Relaxed structures: La3Ni2Sn7

A uniaxial stress strained La3Ni2Sn7 along [010]. Positive strain is tensile. The atoms and the rest of the lattice relaxed, so that the only stress is the imposed one.

La3Ni2Sn7 (Cmmm), relaxed in r2SCAN (VASP):
{"group": "Cmmm", "cell": {"a": 4.621, "b": 27.781, "c": 4.635}, "sites": [["La", "2a", 0, 0, 0], ["La", "4j", 0, 0.3154, 0.5], ["Ni", "4i", 0, 0.1282, 0], ["Sn", "2c", 0, 0.5, 0.5], ["Sn", "4i", 0, 0.2184, 0], ["Sn", "4i", 0, 0.4099, 0], ["Sn", "4j", 0, 0.0901, 0.5]]}

La3Ni2Sn7 (Cmmm), -0.8% uniaxial strain along [010], relaxed in r2SCAN (VASP):
{"group": "Cmmm", "cell": {"a": 4.63, "b": 27.555, "c": 4.645}, "sites": [["La", "2a", 0, 0, 0], ["La", "4j", 0, 0.3153, 0.5], ["Ni", "4i", 0, 0.1278, 0], ["Sn", "2c", 0, 0.5, 0.5], ["Sn", "4i", 0, 0.2184, 0], ["Sn", "4i", 0, 0.4099, 0], ["Sn", "4j", 0, 0.0901, 0.5]]}

La3Ni2Sn7 (Cmmm), -0.8% uniaxial strain along [010], relaxed in PBEsol (VASP):
{"group": "Cmmm", "cell": {"a": 4.594, "b": 27.185, "c": 4.585}, "sites": [["La", "2a", 0, 0, 0], ["La", "4j", 0, 0.3157, 0.5], ["Ni", "4i", 0, 0.1277, 0], ["Sn", "2c", 0, 0.5, 0.5], ["Sn", "4i", 0, 0.2186, 0], ["Sn", "4i", 0, 0.4103, 0], ["Sn", "4j", 0, 0.0896, 0.5]]}

La3Ni2Sn7 (Cmmm), -1.6% uniaxial strain along [010], relaxed in r2SCAN (VASP):
{"group": "Cmmm", "cell": {"a": 4.639, "b": 27.333, "c": 4.654}, "sites": [["La", "2a", 0, 0, 0], ["La", "4j", 0, 0.3153, 0.5], ["Ni", "4i", 0, 0.1275, 0], ["Sn", "2c", 0, 0.5, 0.5], ["Sn", "4i", 0, 0.2184, 0], ["Sn", "4i", 0, 0.4099, 0], ["Sn", "4j", 0, 0.09, 0.5]]}

La3Ni2Sn7 (Cmmm), -1.6% uniaxial strain along [010], relaxed in PBEsol (VASP):
{"group": "Cmmm", "cell": {"a": 4.604, "b": 26.966, "c": 4.595}, "sites": [["La", "2a", 0, 0, 0], ["La", "4j", 0, 0.3156, 0.5], ["Ni", "4i", 0, 0.1273, 0], ["Sn", "2c", 0, 0.5, 0.5], ["Sn", "4i", 0, 0.2186, 0], ["Sn", "4i", 0, 0.4103, 0], ["Sn", "4j", 0, 0.0895, 0.5]]}

La3Ni2Sn7 (Cmmm), -2.4% uniaxial strain along [010], relaxed in r2SCAN (VASP):
{"group": "Cmmm", "cell": {"a": 4.649, "b": 27.111, "c": 4.665}, "sites": [["La", "2a", 0, 0, 0], ["La", "4j", 0, 0.3153, 0.5], ["Ni", "4i", 0, 0.1271, 0], ["Sn", "2c", 0, 0.5, 0.5], ["Sn", "4i", 0, 0.2185, 0], ["Sn", "4i", 0, 0.4099, 0], ["Sn", "4j", 0, 0.0899, 0.5]]}

La3Ni2Sn7 (Cmmm), -2.4% uniaxial strain along [010], relaxed in PBEsol (VASP):
{"group": "Cmmm", "cell": {"a": 4.614, "b": 26.747, "c": 4.606}, "sites": [["La", "2a", 0, 0, 0], ["La", "4j", 0, 0.3155, 0.5], ["Ni", "4i", 0, 0.1269, 0], ["Sn", "2c", 0, 0.5, 0.5], ["Sn", "4i", 0, 0.2186, 0], ["Sn", "4i", 0, 0.4103, 0], ["Sn", "4j", 0, 0.0895, 0.5]]}

La3Ni2Sn7 (Cmmm), -2.4% uniaxial strain along [010], other dimensions held, relaxed in r2SCAN (VASP):
{"group": "Cmmm", "cell": {"a": 4.622, "b": 27.111, "c": 4.635}, "sites": [["La", "2a", 0, 0, 0], ["La", "4j", 0, 0.3152, 0.5], ["Ni", "4i", 0, 0.1274, 0], ["Sn", "2c", 0, 0.5, 0.5], ["Sn", "4i", 0, 0.2185, 0], ["Sn", "4i", 0, 0.41, 0], ["Sn", "4j", 0, 0.0899, 0.5]]}

La3Ni2Sn7 (Cmmm), -2.4% uniaxial strain along [010], other dimensions held, relaxed in PBEsol (VASP):
{"group": "Cmmm", "cell": {"a": 4.585, "b": 26.747, "c": 4.574}, "sites": [["La", "2a", 0, 0, 0], ["La", "4j", 0, 0.3156, 0.5], ["Ni", "4i", 0, 0.1273, 0], ["Sn", "2c", 0, 0.5, 0.5], ["Sn", "4i", 0, 0.2187, 0], ["Sn", "4i", 0, 0.4105, 0], ["Sn", "4j", 0, 0.0894, 0.5]]}
